Crystal record: C4H4AlI3N2 (P-1)

This crystal was built from C4H4GaI3N2 (P-1) by replacing Ga by Al.

We optimised the atoms and lattice with plane-wave r2SCAN+D3(BJ) in our DFT code, keeping the symmetry. We then ran the hybrid HSE06+D3(BJ) (our DFT code) on the result. For comparison we relaxed it with rVV10 (our DFT code).

Computing times, on virtual CPUs of a shared AMD EPYC server
Method | k-points | One run
r2SCAN+D3(BJ) (our DFT code) | 3×3×3 | 62 s on 2 CPUs
r2SCAN+D3(BJ) (VASP) | 3×3×3 | not given
rVV10 (our DFT code) | 3×3×3 | 86 s on 1 CPU
r2SCAN+rVV10 (our DFT code) | 3×3×3 | 49 s on 2 CPUs
HSEsol+SOC (our DFT code) | 2×2×2 | 2.5 min on 6 CPUs
HSE06+D3(BJ) (our DFT code) | 3×3×3 | 78 s on 4 CPUs
One run is the wall time to compute the 28-atom cell from scratch, at fixed geometry with those k-points, plus any analysis of its bands, orbitals and charges, which differs between methods. Semilocal runs correct the energies, forces and stresses of HSE06+D3(BJ) (our DFT code) for a coarse k-mesh, and a single run's time leaves them out.

Spin-orbit coupling is left out of the properties listed below, though the crystal holds I. The formation energy's elemental references include diamond-cubic C and the I2 molecule. The HSE06+D3(BJ) k-mesh is coarse, which can put its gap about 0.05 eV off.

Method | Band gap (eV) | Formation energy (eV/atom) | Volume per atom (Å³) | Highest TO phonon at Γ (cm⁻¹)
r2SCAN+D3(BJ) | 2.37 | −0.342 | 19.48 | n/a
HSE06+D3(BJ) | 3.16 | n/a | n/a | n/a
rVV10 | 1.92 | −0.353 | 19.07 | 3115

In r2SCAN+D3(BJ) the gap is nearly direct; the valence edge is mainly I p; the conduction edge is mainly N p and C p.

At 0 K, rVV10 finds no imaginary vibration at the zone centre, though the machine-learned potential PET-MAD-S 1.6+D3(BJ) finds almost no stiffness against one strain.

The crystal is triclinic, P-1 (No. 2), with a = 7.196 Å, b = 9.357 Å, c = 9.435 Å, α = 61.0°, β = 79.6°, γ = 88.1°. Its sites are H 2i (0.370, 0.587, 0.355), 2i (0.580, 0.107, 0.809), 2i (0.943, 0.097, 0.107), 2i (0.002, 0.400, 0.940); C 2i (0.300, 0.659, 0.252), 2i (0.327, 0.828, 0.159), 2i (0.873, 0.166, 0.004), 2i (0.096, 0.665, 0.087); N 2i (0.183, 0.578, 0.215), 2i (0.242, 0.916, 0.032); Al 2i (0.141, 0.337, 0.336); I 2i (0.341, 0.251, 0.146), 2i (0.236, 0.243, 0.610), 2i (0.794, 0.277, 0.363).